Relaxed structures: Zr12In3Ga

One point defect at a time was put into Zr12In3Ga: Zr vacancy (site 2 of 5); In-on-Zr antisite (site 2 of 5); Zr-on-In antisite (site 1 of 2). The perfect cell has 32 atoms. Its lattice was held, and the atoms relaxed.

Zr12In3Ga (P4/mmm), relaxed in r2SCAN:
{"group": "P4/mmm", "cell": {"a": 4.437, "c": 17.722}, "sites": [["Ga", "1d", 0.5, 0.5, 0.5], ["In", "1c", 0.5, 0.5, 0], ["In", "2h", 0.5, 0.5, 0.2534], ["Zr", "1a", 0, 0, 0], ["Zr", "1b", 0, 0, 0.5], ["Zr", "2g", 0, 0, 0.2537], ["Zr", "4i", 0, 0.5, 0.1267], ["Zr", "4i", 0, 0.5, 0.3808]]}

Zr12In3Ga (P4/mmm), relaxed in PBEsol:
{"group": "P4/mmm", "cell": {"a": 4.383, "c": 17.51}, "sites": [["Ga", "1d", 0.5, 0.5, 0.5], ["In", "1c", 0.5, 0.5, 0], ["In", "2h", 0.5, 0.5, 0.2534], ["Zr", "1a", 0, 0, 0], ["Zr", "1b", 0, 0, 0.5], ["Zr", "2g", 0, 0, 0.2537], ["Zr", "4i", 0, 0.5, 0.1267], ["Zr", "4i", 0, 0.5, 0.3808]]}

A neutral Zr vacancy (site 2 of 5) in Zr12In3Ga (P4/mmm), 32-atom cell, relaxed in r2SCAN:
{"group": "I4/mmm", "cell": {"a": 6.275, "c": 35.444}, "sites": [["Ga", "4c", 0, 0.5, 0], ["In", "4d", 0, 0.5, 0.25], ["In", "8g", 0, 0.5, 0.1196], ["Zr", "2b", 0, 0, 0.5], ["Zr", "4e", 0, 0, 0.1216], ["Zr", "4e", 0, 0, 0.2484], ["Zr", "4e", 0, 0, 0.3824], ["Zr", "16m", 0.2432, 0.2432, 0.0549], ["Zr", "16m", 0.2468, 0.2468, 0.3149]]}

A neutral Zr vacancy (site 2 of 5) in Zr12In3Ga (P4/mmm), 32-atom cell, relaxed in PBEsol:
{"group": "I4/mmm", "cell": {"a": 6.199, "c": 35.021}, "sites": [["Ga", "4c", 0, 0.5, 0], ["In", "4d", 0, 0.5, 0.25], ["In", "8g", 0, 0.5, 0.1198], ["Zr", "2b", 0, 0, 0.5], ["Zr", "4e", 0, 0, 0.1216], ["Zr", "4e", 0, 0, 0.2488], ["Zr", "4e", 0, 0, 0.3818], ["Zr", "16m", 0.2433, 0.2433, 0.0552], ["Zr", "16m", 0.2473, 0.2473, 0.3149]]}

A neutral In-on-Zr antisite (site 2 of 5) in Zr12In3Ga (P4/mmm), 32-atom cell, relaxed in r2SCAN:
{"group": "I4/mmm", "cell": {"a": 6.275, "c": 35.444}, "sites": [["Ga", "4c", 0, 0.5, 0], ["In", "2a", 0, 0, 0], ["In", "4d", 0, 0.5, 0.25], ["In", "8g", 0, 0.5, 0.1221], ["Zr", "2b", 0, 0, 0.5], ["Zr", "4e", 0, 0, 0.124], ["Zr", "4e", 0, 0, 0.2487], ["Zr", "4e", 0, 0, 0.379], ["Zr", "16m", 0.2477, 0.2477, 0.3137], ["Zr", "16m", 0.2478, 0.2478, 0.0582]]}

A neutral In-on-Zr antisite (site 2 of 5) in Zr12In3Ga (P4/mmm), 32-atom cell, relaxed in PBEsol:
{"group": "I4/mmm", "cell": {"a": 6.199, "c": 35.021}, "sites": [["Ga", "4c", 0, 0.5, 0], ["In", "2a", 0, 0, 0], ["In", "4d", 0, 0.5, 0.25], ["In", "8g", 0, 0.5, 0.1223], ["Zr", "2b", 0, 0, 0.5], ["Zr", "4e", 0, 0, 0.1239], ["Zr", "4e", 0, 0, 0.2491], ["Zr", "4e", 0, 0, 0.3783], ["Zr", "16m", 0.2483, 0.2483, 0.0584], ["Zr", "16m", 0.2484, 0.2484, 0.3136]]}

A neutral Zr-on-In antisite (site 1 of 2) in Zr12In3Ga (P4/mmm), 32-atom cell, relaxed in r2SCAN:
{"group": "I4/mmm", "cell": {"a": 6.275, "c": 35.444}, "sites": [["Ga", "4e", 0, 0, 0.2498], ["In", "2b", 0, 0, 0.5], ["In", "4e", 0, 0, 0.127], ["In", "4e", 0, 0, 0.3731], ["Zr", "2a", 0, 0, 0], ["Zr", "4c", 0, 0.5, 0], ["Zr", "4d", 0, 0.5, 0.25], ["Zr", "8g", 0, 0.5, 0.1281], ["Zr", "16m", 0.2489, 0.2489, 0.3092], ["Zr", "16m", 0.2491, 0.2491, 0.0636]]}

A neutral Zr-on-In antisite (site 1 of 2) in Zr12In3Ga (P4/mmm), 32-atom cell, relaxed in PBEsol:
{"group": "I4/mmm", "cell": {"a": 6.199, "c": 35.021}, "sites": [["Ga", "4e", 0, 0, 0.2499], ["In", "2b", 0, 0, 0.5], ["In", "4e", 0, 0, 0.1268], ["In", "4e", 0, 0, 0.373], ["Zr", "2a", 0, 0, 0], ["Zr", "4c", 0, 0.5, 0], ["Zr", "4d", 0, 0.5, 0.25], ["Zr", "8g", 0, 0.5, 0.1279], ["Zr", "16m", 0.2495, 0.2495, 0.3092], ["Zr", "16m", 0.2499, 0.2499, 0.0635]]}
